Relaxed structures: MgMnTe2

A uniaxial stress strained MgMnTe2 along [001]. Positive strain is tensile. Indices refer to the conventional cell of the ordered crystal (Cm). On the hexagonal axes of the simpler crystal in which Mg and Mn aren't told apart, [001] is of the type <0001>. The atoms and the rest of the lattice relaxed, so that the only stress is the imposed one.

MgMnTe2 (Cm), +0.75% uniaxial strain along [001], spin-polarized, relaxed in PBEsol (VASP):
{"group": "Cm", "cell": {"a": 7.645, "b": 4.483, "c": 7.342, "beta": 90.55}, "sites": [["Mg", "2a", 0.3348, 0, 0.503], ["Mn", "2a", 0.1651, 0.5, 0.9979], ["Te", "2a", 0.1692, 0.5, 0.3638], ["Te", "2a", 0.3309, 0, 0.8853]]}

MgMnTe2 (Cm), +1.5% uniaxial strain along [001], spin-polarized, relaxed in PBEsol (VASP):
{"group": "Cm", "cell": {"a": 7.626, "b": 4.471, "c": 7.396, "beta": 90.54}, "sites": [["Mg", "2a", 0.3349, 0, 0.5037], ["Mn", "2a", 0.165, 0.5, 0.9993], ["Te", "2a", 0.1693, 0.5, 0.3629], ["Te", "2a", 0.3308, 0, 0.8841]]}

MgMnTe2 (Cm), +2.25% uniaxial strain along [001], spin-polarized, relaxed in PBEsol (VASP):
{"group": "Cm", "cell": {"a": 7.607, "b": 4.46, "c": 7.451, "beta": 90.54}, "sites": [["Mg", "2a", 0.3349, 0, 0.5044], ["Mn", "2a", 0.1649, 0.5, 0.0006], ["Te", "2a", 0.1693, 0.5, 0.3621], ["Te", "2a", 0.3308, 0, 0.883]]}

MgMnTe2 (Cm), +2.25% uniaxial strain along [001], other dimensions held, spin-polarized, relaxed in PBEsol (VASP):
{"group": "Cm", "cell": {"a": 7.664, "b": 4.495, "c": 7.451, "beta": 90.59}, "sites": [["Mg", "2a", 0.3347, 0, 0.5035], ["Mn", "2a", 0.1653, 0.5, 0.9998], ["Te", "2a", 0.169, 0.5, 0.3629], ["Te", "2a", 0.3311, 0, 0.8838]]}
